Relaxed structures: TiAl

Hydrostatic pressure was applied to TiAl. The atoms and the lattice relaxed at each pressure.

TiAl (P4/mmm), at 5 GPa, relaxed in PBEsol (our DFT code):
{"group": "P4/mmm", "cell": {"a": 2.759, "c": 3.989}, "sites": [["Al", "1a", 0, 0, 0], ["Ti", "1d", 0.5, 0.5, 0.5]]}

TiAl (P4/mmm), at 5 GPa, relaxed in vdW-DF-cx (VASP):
{"group": "P4/mmm", "cell": {"a": 2.764, "c": 4.005}, "sites": [["Al", "1a", 0, 0, 0], ["Ti", "1d", 0.5, 0.5, 0.5]]}

TiAl (P4/mmm), at 5 GPa, relaxed in r2SCAN (our DFT code):
{"group": "P4/mmm", "cell": {"a": 2.776, "c": 4.011}, "sites": [["Al", "1a", 0, 0, 0], ["Ti", "1d", 0.5, 0.5, 0.5]]}

TiAl (P4/mmm), at 5 GPa, relaxed in LDA (CP2K):
{"group": "P4/mmm", "cell": {"a": 2.723, "c": 3.954}, "sites": [["Al", "1a", 0, 0, 0], ["Ti", "1d", 0.5, 0.5, 0.5]]}

TiAl (P4/mmm), at 10 GPa, relaxed in PBEsol (our DFT code):
{"group": "P4/mmm", "cell": {"a": 2.728, "c": 3.944}, "sites": [["Al", "1a", 0, 0, 0], ["Ti", "1d", 0.5, 0.5, 0.5]]}

TiAl (P4/mmm), at 10 GPa, relaxed in vdW-DF-cx (VASP):
{"group": "P4/mmm", "cell": {"a": 2.733, "c": 3.959}, "sites": [["Al", "1a", 0, 0, 0], ["Ti", "1d", 0.5, 0.5, 0.5]]}

TiAl (P4/mmm), at 10 GPa, relaxed in r2SCAN (our DFT code):
{"group": "P4/mmm", "cell": {"a": 2.745, "c": 3.965}, "sites": [["Al", "1a", 0, 0, 0], ["Ti", "1d", 0.5, 0.5, 0.5]]}

TiAl (P4/mmm), at 10 GPa, relaxed in LDA (CP2K):
{"group": "P4/mmm", "cell": {"a": 2.694, "c": 3.912}, "sites": [["Al", "1a", 0, 0, 0], ["Ti", "1d", 0.5, 0.5, 0.5]]}

TiAl (P4/mmm), at 15 GPa, relaxed in PBEsol (our DFT code):
{"group": "P4/mmm", "cell": {"a": 2.701, "c": 3.904}, "sites": [["Al", "1a", 0, 0, 0], ["Ti", "1d", 0.5, 0.5, 0.5]]}

TiAl (P4/mmm), at 15 GPa, relaxed in vdW-DF-cx (VASP):
{"group": "P4/mmm", "cell": {"a": 2.706, "c": 3.919}, "sites": [["Al", "1a", 0, 0, 0], ["Ti", "1d", 0.5, 0.5, 0.5]]}

TiAl (P4/mmm), at 15 GPa, relaxed in r2SCAN (our DFT code):
{"group": "P4/mmm", "cell": {"a": 2.718, "c": 3.925}, "sites": [["Al", "1a", 0, 0, 0], ["Ti", "1d", 0.5, 0.5, 0.5]]}

TiAl (P4/mmm), at 15 GPa, relaxed in LDA (CP2K):
{"group": "P4/mmm", "cell": {"a": 2.669, "c": 3.874}, "sites": [["Al", "1a", 0, 0, 0], ["Ti", "1d", 0.5, 0.5, 0.5]]}

TiAl (P4/mmm), at 20 GPa, relaxed in PBEsol (our DFT code):
{"group": "P4/mmm", "cell": {"a": 2.677, "c": 3.869}, "sites": [["Al", "1a", 0, 0, 0], ["Ti", "1d", 0.5, 0.5, 0.5]]}

TiAl (P4/mmm), at 20 GPa, relaxed in vdW-DF-cx (VASP):
{"group": "P4/mmm", "cell": {"a": 2.681, "c": 3.883}, "sites": [["Al", "1a", 0, 0, 0], ["Ti", "1d", 0.5, 0.5, 0.5]]}

TiAl (P4/mmm), at 20 GPa, relaxed in r2SCAN (our DFT code):
{"group": "P4/mmm", "cell": {"a": 2.694, "c": 3.889}, "sites": [["Al", "1a", 0, 0, 0], ["Ti", "1d", 0.5, 0.5, 0.5]]}

TiAl (P4/mmm), at 20 GPa, relaxed in LDA (CP2K):
{"group": "P4/mmm", "cell": {"a": 2.645, "c": 3.84}, "sites": [["Al", "1a", 0, 0, 0], ["Ti", "1d", 0.5, 0.5, 0.5]]}
